Trigonal CoIn2TiO6 from first principles

CoIn2TiO6 was modelled from CoIn2GeO6 (R3) by replacing Ge by Ti.

We optimised the atoms and lattice with plane-wave r2SCAN in VASP, keeping the symmetry. We then ran the hybrid HSE06 (VASP) on the result. For comparison we relaxed it with PBEsol (VASP).

Computing times, on virtual CPUs of a shared Intel Xeon server
Method | k-points | One run
r2SCAN (VASP) | 7×7×7 | not given
r2SCAN (GPAW) | 7×7×7 | 15 min on 8 CPUs
PBEsol (VASP) | 7×7×7 | not given
HSE06 (VASP) | 4×4×4 | not given
PBEsol+DMFT (w2dynamics) | 8×8×8 | not given
One run is the wall time to compute the 10-atom cell from scratch, at fixed geometry with those k-points, plus any analysis of its bands, orbitals and charges, which differs between methods. DMFT's k-points and times are for primitive cells, which can have fewer atoms, and one run covers its bands and all the iterations of its loop.

The spins were started parallel, and another order may lie lower.

The crystal is trigonal (R3). Its primitive cell in fractional coordinates:
a, b, c = 5.613, 5.613, 5.613 Å; α, β, γ = 56.44°, 56.44°, 56.44°
O 0.1158 0.6968 0.3725
O 0.6968 0.3725 0.1158
O 0.3725 0.1158 0.6968
O 0.2203 0.5987 0.8522
O 0.5987 0.8522 0.2203
O 0.8522 0.2203 0.5987
Co 0.9989 0.9989 0.9989
Ti 0.4943 0.4943 0.4943
In 0.7788 0.7788 0.7788
In 0.2814 0.2814 0.2814

Ti has 6 O at 1.91 to 2.09 Å; In has 6 O at 2.10 to 2.29 Å; Co has 6 O at 2.02 to 2.26 Å.

Property | r2SCAN | HSE06 | PBEsol
Band gap (eV) | 1.42 | 3.14 | 0.25
Formation energy (eV/atom) | −2.142 | n/a | −1.853
Spin moment per atom (μB) | 0.30 | 0.30 | 0.30
Volume per atom (Å³) | 11.47 | n/a | 11.30
Harmonic-mean electron mass (m_e) | 0.683 | n/a | n/a

In r2SCAN the valence edge is mainly Co d. In GPAW, r2SCAN gives a harmonic-mean electron mass of 0.470 m_e. Dynamical mean-field theory (PBEsol+DMFT in w2dynamics; U = 8.1 eV and J = 0.88 eV on Co d; a static U of 8 eV on O p) describes the paramagnet at 600 K. Such results depend on U and J, and a gap is typically 0.6 eV off. The paramagnet is an insulator, whose states are 89% Co d just below the gap and 0% just above. It has a gap of about 2.4 eV and unscreened d moments of up to 2.9 μB.

At 0 K, the machine-learned potential CHGNet 0.3.0 finds no imaginary vibration in a supercell of 80 atoms.